Sn2Pb3SeSTe3 (P2/m)

Sn2Pb3SeSTe3 was modelled from Sn2Ge3Se2Te3 (R-3m; itself made from GeTe by substitution) by replacing Ge by Pb, then replacing 50% of the Se by S in an ordered pattern.

How was it computed?
We optimised the atoms and lattice with plane-wave PBEsol in VASP, keeping the symmetry. We then ran the hybrid HSE06 (VASP) on the result. For comparison we relaxed it with the machine-learned potential PET-OMat-S.

Computing times, on virtual CPUs of a shared Intel Xeon server
Method | k-points | One run
PBEsol (VASP) | 5×3×1 | 5.7 min on 2 CPUs
r2SCAN (VASP) | 5×3×1 | 3.7 min on 4 CPUs
PBEsol0 (VASP) | 3×2×1 | 3.6 min on 16 CPUs
HSE06 (VASP) | 3×2×1 | 3 min on 16 CPUs
PET-OMat-S | n/a | under 1 s on 1 CPU
One run is the wall time to compute the 20-atom cell from scratch, at fixed geometry with those k-points, plus any analysis of its bands, orbitals and charges, which differs between methods.

Spin-orbit coupling is left out of the properties listed below, though the crystal holds Pb and Te. The formation energy's elemental references include the S8 molecule.

What does the calculation predict?
Band gap (eV): PBEsol gives 0.00, HSE06 gives 0.29
Formation energy (eV/atom): PBEsol gives −0.397, PET-OMat-S gives −0.414
Volume per atom (Å³): PBEsol gives 29.87, PET-OMat-S gives 31.59
Bulk modulus (GPa): PET-OMat-S gives 42

It has no band gap in PBEsol.

What is known of its stability?
At 0 K, PET-OMat-S finds it unstable, with imaginary vibration at the zone centre (down to 33i cm⁻¹).

Where are the atoms?
Monoclinic, P2/m (No. 10), with a = 7.596 Å, b = 4.395 Å, c = 18.075 Å, β = 98.0°
Pb 2n (0.098, 1/2, 0.8146), 2m (0.385, 0, 0.1824), 1a (0, 0, 0), 1e (1/2, 1/2, 0)
Se 2m (0.698, 0, 0.0944)
S 2n (0.197, 1/2, 0.0913)
Sn 2m (0.204, 0, 0.6038), 2n (0.300, 1/2, 0.3971)
Te 2m (0.099, 0, 0.2964), 2n (0.597, 1/2, 0.2925), 1f (0, 1/2, 1/2), 1g (1/2, 0, 1/2)

Sn has 6 Te at 3.11 to 3.15 Å.